Monoclinic Cd3Mg3Zn2S5Se3 from first principles

Cd3Mg3Zn2S5Se3 was modelled from Cd3Zn5S5Se3 (Cm; itself made from ZnS by substitution) by replacing 60% of the Zn by Mg in an ordered pattern.

Method
PBE: plane-wave DFT (VASP), gave the structure
HSE06@PBE: hybrid DFT (GPAW), at the PBE geometry
PET-MAD-S 1.6: machine-learned potential, relaxed for itself

Computing times, on virtual CPUs of a shared server
Method | k-points | One run
PBE (VASP) | 6×4×6 | not given
mBJ (VASP) | 6×4×6 | not given
HSE06@PBE (GPAW) | 3×2×3 | 14 min on 6 CPUs
PET-MAD-S 1.6 | n/a | under 1 s on 1 CPU
One run is the wall time to compute the 16-atom cell from scratch, at fixed geometry with those k-points, plus any analysis of its bands, orbitals and charges, which differs between methods.

The formation energy's elemental references include the S8 molecule.

Properties
Band gap (eV): PBE gives 1.56, HSE06@PBE gives 2.47
Formation energy (eV/atom): PBE gives −0.916, PET-MAD-S 1.6 gives −1.125
Volume per atom (Å³): PBE gives 24.71, PET-MAD-S 1.6 gives 24.05
Bulk modulus (GPa): PET-MAD-S 1.6 gives 57

In PBE the gap is direct; the valence edge is mainly Se p and S p.

Stability
At 0 K, PET-MAD-S 1.6 finds no imaginary vibration in a supercell of 32 atoms. Its PBE energy of mixing from Cd3Zn5S5Se3 and Cd3Mg5S5Se3 in the Cm structure is +7 meV/atom.

Structure
The crystal is monoclinic (Cm). Its primitive cell in extended XYZ format, in Å:
16
Lattice="-4.1187 0 0 0 -1.8114 -6.9164 2.0593 -13.8992 -0.069" pbc="T T T"
S -2.059 -7.145 -4.17
S -2.059 -2.947 -0.378
S 0 -6.289 -0.98
S 0 -14.65 -6
S 0 -9.963 -2.393
Mg -2.059 -15.097 -4.753
Mg 0 -3.882 -1.418
Mg -2.059 -11.091 -3.142
Zn -2.059 -4.869 -4.89
Zn 0 -7.624 -2.942
Se 0 -3.719 -4.027
Se -2.059 -11.012 -5.687
Se -2.059 -13.647 -2.62
Cd -2.059 -0.473 -1.048
Cd -2.059 -8.468 -6.412
Cd 0 -12.21 -6.788